Relaxed structures: BiTaC2

In BiTaC2, every Bi atom was replaced by P or Sb. Each began in the structure of BiTaC2, and the atoms and the lattice relaxed within its symmetry.

PTaC2 (P3m1), unstable to distortion according to a learned potential, relaxed in PBE+D3(BJ) (GPAW):
{"group": "P3m1", "cell": {"a": 3.113, "c": 18.635}, "sites": [["C", "1a", 0, 0, 0.3634], ["C", "1a", 0, 0, 0.8664], ["C", "1b", "1/3", "2/3", 0.0243], ["C", "1b", "1/3", "2/3", 0.7083], ["C", "1c", "2/3", "1/3", 0.2424], ["C", "1c", "2/3", "1/3", 0.519], ["P", "1a", 0, 0, 0.5396], ["P", "1b", "1/3", "2/3", 0.1986], ["P", "1c", "2/3", "1/3", 0.341], ["Ta", "1a", 0, 0, 0.9798], ["Ta", "1b", "1/3", "2/3", 0.8163], ["Ta", "1c", "2/3", "1/3", 0.6471]]}

SbTaC2 (P3m1), unstable to distortion according to a learned potential, relaxed in PBE+D3(BJ) (GPAW):
{"group": "P3m1", "cell": {"a": 3.417, "c": 20.081}, "sites": [["C", "1a", 0, 0, 0.3603], ["C", "1a", 0, 0, 0.8605], ["C", "1b", "1/3", "2/3", 0.7233], ["C", "1b", "1/3", "2/3", 0.9891], ["C", "1c", "2/3", "1/3", 0.2162], ["C", "1c", "2/3", "1/3", 0.5876], ["Sb", "1a", 0, 0, 0.5364], ["Sb", "1b", "1/3", "2/3", 0.1652], ["Sb", "1c", "2/3", "1/3", 0.324], ["Ta", "1a", 0, 0, 0.9631], ["Ta", "1b", "1/3", "2/3", 0.8281], ["Ta", "1c", "2/3", "1/3", 0.6925]]}
